Relaxed structures: Mg3Cd3SeSTe4

In Mg3Cd3SeSTe4, a fraction x of the Mg atoms was replaced by Zn. Every composition used one cell of 12 atoms with 3 of these sites, and the atoms and the lattice relaxed.

Mg3Cd3SeSTe4 (Cm), relaxed in r2SCAN (VASP):
{"group": "Cm", "cell": {"a": 19.156, "b": 4.488, "c": 8.945, "beta": 103.5}, "sites": [["Cd", "2a", 0.0001, 0, 0.4997], ["Cd", "2a", 0.1803, 0.5, 0.339], ["Cd", "2a", 0.498, 0.5, 0.9994], ["Mg", "2a", 0.1804, 0.5, 0.8412], ["Mg", "2a", 0.3196, 0, 0.6513], ["Mg", "2a", 0.32, 0, 0.1685], ["S", "2a", 0.2538, 0, 0.3765], ["Se", "2a", 0.2516, 0, 0.8763], ["Te", "2a", 0.0901, 0.5, 0.0419], ["Te", "2a", 0.0917, 0.5, 0.5489], ["Te", "2a", 0.4072, 0.5, 0.7017], ["Te", "2a", 0.4073, 0.5, 0.2056]]}

Mg3Cd3SeSTe4 (Cm), relaxed in PBEsol (VASP):
{"group": "Cm", "cell": {"a": 18.981, "b": 4.463, "c": 8.919, "beta": 103.59}, "sites": [["Cd", "2a", 0.0005, 0, 0.4997], ["Cd", "2a", 0.1796, 0.5, 0.3385], ["Cd", "2a", 0.4979, 0.5, 0.9995], ["Mg", "2a", 0.1804, 0.5, 0.8415], ["Mg", "2a", 0.3195, 0, 0.6502], ["Mg", "2a", 0.3198, 0, 0.1695], ["S", "2a", 0.2524, 0, 0.3757], ["Se", "2a", 0.2523, 0, 0.8767], ["Te", "2a", 0.0894, 0.5, 0.0424], ["Te", "2a", 0.0915, 0.5, 0.5481], ["Te", "2a", 0.4083, 0.5, 0.2064], ["Te", "2a", 0.4083, 0.5, 0.7019]]}

Mg2ZnCd3SeSTe4 (Cm), relaxed in PBEsol (VASP):
{"group": "Cm", "cell": {"a": 18.94, "b": 4.396, "c": 8.844, "beta": 103.49}, "sites": [["Cd", "2a", 0.3192, 0, 0.6605], ["Cd", "2a", 0.499, 0.5, 0.4967], ["Cd", "2a", 0.4997, 0.5, 0.0024], ["Mg", "2a", 0.1807, 0.5, 0.836], ["Mg", "2a", 0.1831, 0.5, 0.3461], ["S", "2a", 0.2458, 0.5, 0.6243], ["Se", "2a", 0.2548, 0.5, 0.1262], ["Te", "2a", 0.0894, 0, 0.7943], ["Te", "2a", 0.0926, 0, 0.2965], ["Te", "2a", 0.4055, 0, 0.4443], ["Te", "2a", 0.4064, 0, 0.9617], ["Zn", "2a", 0.3238, 0, 0.1612]]}

MgZn2Cd3SeSTe4 (Cm), relaxed in PBEsol (VASP):
{"group": "Cm", "cell": {"a": 18.939, "b": 4.375, "c": 8.651, "beta": 103.22}, "sites": [["Cd", "2a", 0.1826, 0.5, 0.3396], ["Cd", "2a", 0.4948, 0.5, 0.9981], ["Cd", "2a", 0.4982, 0.5, 0.4987], ["Mg", "2a", 0.1833, 0.5, 0.8434], ["S", "2a", 0.2572, 0, 0.3779], ["Se", "2a", 0.2573, 0, 0.8792], ["Te", "2a", 0.0879, 0.5, 0.041], ["Te", "2a", 0.0906, 0.5, 0.5481], ["Te", "2a", 0.4014, 0.5, 0.6977], ["Te", "2a", 0.4015, 0.5, 0.204], ["Zn", "2a", 0.3225, 0, 0.6504], ["Zn", "2a", 0.3228, 0, 0.1719]]}

Zn3Cd3SeSTe4 (Cm), relaxed in PBEsol (VASP):
{"group": "Cm", "cell": {"a": 18.795, "b": 4.32, "c": 8.597, "beta": 103.22}, "sites": [["Cd", "2a", 0.0019, 0, 0.4985], ["Cd", "2a", 0.0023, 0, 0.0032], ["Cd", "2a", 0.3159, 0, 0.6585], ["S", "2a", 0.241, 0.5, 0.6216], ["Se", "2a", 0.2498, 0.5, 0.124], ["Te", "2a", 0.097, 0, 0.7982], ["Te", "2a", 0.0994, 0, 0.2997], ["Te", "2a", 0.4065, 0, 0.445], ["Te", "2a", 0.4072, 0, 0.9619], ["Zn", "2a", 0.1784, 0.5, 0.8345], ["Zn", "2a", 0.18, 0.5, 0.345], ["Zn", "2a", 0.3206, 0, 0.1598]]}
